Relaxed structures: LuCoGa5

In LuCoGa5, every Lu atom was replaced by Zr or La. Each began in the structure of LuCoGa5, and the atoms and the lattice relaxed within its symmetry.

LuCoGa5 (P4/mmm), relaxed in r2SCAN (VASP):
{"group": "P4/mmm", "cell": {"a": 4.146, "c": 6.668}, "sites": [["Co", "1b", 0, 0, 0.5], ["Ga", "1c", 0.5, 0.5, 0], ["Ga", "4i", 0, 0.5, 0.3087], ["Lu", "1a", 0, 0, 0]]}

ZrCoGa5 (P4/mmm), relaxed in r2SCAN (VASP):
{"group": "P4/mmm", "cell": {"a": 4.097, "c": 6.61}, "sites": [["Co", "1b", 0, 0, 0.5], ["Ga", "1c", 0.5, 0.5, 0], ["Ga", "4i", 0, 0.5, 0.306], ["Zr", "1a", 0, 0, 0]]}

ZrCoGa5 (P4/mmm), relaxed in PBEsol (GPAW):
{"group": "P4/mmm", "cell": {"a": 4.085, "c": 6.609}, "sites": [["Co", "1b", 0, 0, 0.5], ["Ga", "1c", 0.5, 0.5, 0], ["Ga", "4i", 0, 0.5, 0.3045], ["Zr", "1a", 0, 0, 0]]}

ZrCoGa5 (P4/mmm), held on the lattice of LuCoGa5, relaxed in r2SCAN (VASP):
{"group": "P4/mmm", "cell": {"a": 4.146, "c": 6.668}, "sites": [["Co", "1b", 0, 0, 0.5], ["Ga", "1c", 0.5, 0.5, 0], ["Ga", "4i", 0, 0.5, 0.3066], ["Zr", "1a", 0, 0, 0]]}
